Relaxed structures: Be3ZnO4

One point defect at a time was put into Be3ZnO4: Be vacancy (site 2 of 2); Zn vacancy; Be-on-Zn antisite. The perfect cell has 32 atoms. Its lattice was held, and the atoms relaxed.

A neutral Be vacancy (site 2 of 2) in Be3ZnO4 (Amm2), 32-atom cell, spin-polarized, relaxed in PBE (VASP):
{"group": "Imm2", "cell": {"a": 6.794, "b": 11.198, "c": 7.273}, "sites": [["Be", "2a", 0, 0, 0.8215], ["Be", "4d", 0, 0.2524, 0.8183], ["Be", "8e", 0.1662, 0.1273, 0.5108], ["Be", "8e", 0.171, 0.3752, 0.4982], ["O", "4c", 0.1966, 0, 0.9808], ["O", "4c", 0.2312, 0.5, 0.0154], ["O", "4d", 0, 0.127, 0.6969], ["O", "4d", 0, 0.1276, 0.353], ["O", "4d", 0, 0.3578, 0.6653], ["O", "4d", 0, 0.3795, 0.3409], ["O", "8e", 0.197, 0.251, 0.976], ["Zn", "2a", 0, 0, 0.181], ["Zn", "2b", 0, 0.5, 0.1507], ["Zn", "4d", 0, 0.2495, 0.1737]]}

A neutral Zn vacancy in Be3ZnO4 (Amm2), 32-atom cell, spin-polarized, relaxed in PBE (VASP):
{"group": "Imm2", "cell": {"a": 6.794, "b": 11.198, "c": 7.273}, "sites": [["Be", "2a", 0, 0, 0.8172], ["Be", "2b", 0, 0.5, 0.8323], ["Be", "4d", 0, 0.2488, 0.8161], ["Be", "8e", 0.1714, 0.3783, 0.5064], ["Be", "8e", 0.1745, 0.1245, 0.5011], ["O", "4c", 0.1933, 0, 0.9844], ["O", "4c", 0.2038, 0.5, 0.9659], ["O", "4d", 0, 0.124, 0.6888], ["O", "4d", 0, 0.1346, 0.3455], ["O", "4d", 0, 0.3738, 0.6923], ["O", "4d", 0, 0.3889, 0.3532], ["O", "8e", 0.1979, 0.2484, 0.9789], ["Zn", "2a", 0, 0, 0.185], ["Zn", "4d", 0, 0.2698, 0.1756]]}

A neutral Be-on-Zn antisite in Be3ZnO4 (Amm2), 32-atom cell, relaxed in PBE (VASP):
{"group": "Imm2", "cell": {"a": 6.794, "b": 11.198, "c": 7.273}, "sites": [["Be", "2a", 0, 0, 0.8192], ["Be", "2b", 0, 0.5, 0.1791], ["Be", "2b", 0, 0.5, 0.8269], ["Be", "4d", 0, 0.2511, 0.8165], ["Be", "8e", 0.1701, 0.3779, 0.4897], ["Be", "8e", 0.1737, 0.1242, 0.5105], ["O", "4c", 0.1837, 0.5, 0.0101], ["O", "4c", 0.196, 0, 0.9768], ["O", "4d", 0, 0.1232, 0.3579], ["O", "4d", 0, 0.1258, 0.694], ["O", "4d", 0, 0.3768, 0.6866], ["O", "4d", 0, 0.3885, 0.3273], ["O", "8e", 0.2002, 0.2486, 0.9762], ["Zn", "2a", 0, 0, 0.177], ["Zn", "4d", 0, 0.2482, 0.177]]}
